Relaxed structures: MnFeNi2

In MnFeNi2, every Fe atom was replaced by Co or Pd. Each began in the structure of MnFeNi2, and the atoms and the lattice relaxed within its symmetry.

MnPdNi2 (Pmmm), held on the lattice of MnFeNi2, spin-polarized, relaxed in PBEsol (VASP):
{"group": "Pmmm", "cell": {"a": 2.477, "b": 3.534, "c": 4.95}, "sites": [["Mn", "1c", 0, 0, 0.5], ["Ni", "2t", 0.5, 0.5, 0.2615], ["Pd", "1a", 0, 0, 0]]}
